Computed properties of PdPt7In4 (P-1)

PdPt7In4 was modelled from Pd2In (C2/m) by replacing 87.5% of the Pd by Pt in an ordered pattern.

How was it computed?
The DFT code relaxed the cell in r2SCAN, with the DFT code's soft PAW datasets, plane waves to 500 eV, Gaussian smearing of 0.1 eV. A copy was also relaxed with the hybrid HSE06, PBEsol and the machine-learned potential SevenNet-0.

Computing times, on virtual CPUs of a shared Intel Xeon server
Method | k-points | One run
r2SCAN | 7×5×5 | 3.1 min on 2 CPUs
PBEsol | 7×5×5 | 4.1 min on 1 CPU
HSE06 | 7×5×5 | 2.3 min on 8 CPUs
HSEsol | 7×5×5 | 2.5 min on 8 CPUs
SevenNet-0 | n/a | under 1 s on 1 CPU
One run is the wall time to compute the 12-atom cell from scratch, at fixed geometry with those k-points, plus any analysis of its bands, orbitals and charges, which differs between methods.

HSE06 tends to make a metal's bands too wide and its moments too large, so a GGA is often nearer to measurement. The density of states is a broadened average over interpolated bands, and can be 20% or more from the value at the Fermi level itself.

Where are the atoms?
The crystal is triclinic, P-1 (No. 2), with a = 4.874 Å, b = 6.574 Å, c = 7.024 Å, α = 67.8°, β = 86.5°, γ = 74.0°. Its sites are Pt 1a (0, 0, 0), 2i (0.749, 0.250, 0.249), 2i (0.601, 0.744, 0.071), 2i (0.101, 0.243, 0.572); Pd 1h (1/2, 1/2, 1/2); In 2i (0.172, 0.519, 0.176), 2i (0.671, 0.022, 0.673).

What is known of its stability?
At 0 K, r2SCAN finds no imaginary vibration at the zone centre. Its r2SCAN energy of mixing from Pd2In and Pt2In in the C2/m structure is −12 meV/atom.

What does the calculation predict?
Formation energy (eV/atom): r2SCAN gives −0.495, HSE06 gives −0.604, PBEsol gives −0.424, SevenNet-0 gives −0.423
Volume per atom (Å³): r2SCAN gives 16.67, HSE06 gives 16.61, PBEsol gives 16.38, SevenNet-0 gives 17.24
Bulk modulus (GPa): PBEsol gives 196, SevenNet-0 gives 168
Density of states within 0.4 eV of E_F (states/eV per atom): r2SCAN gives 0.35, HSE06 gives 0.27, PBEsol gives 0.38
Shear modulus (GPa): PBEsol gives 59, SevenNet-0 gives 31
Debye temperature from elasticity (K): PBEsol gives 251, SevenNet-0 gives 185

It has no band gap in r2SCAN. It has none in HSE06 or HSEsol either.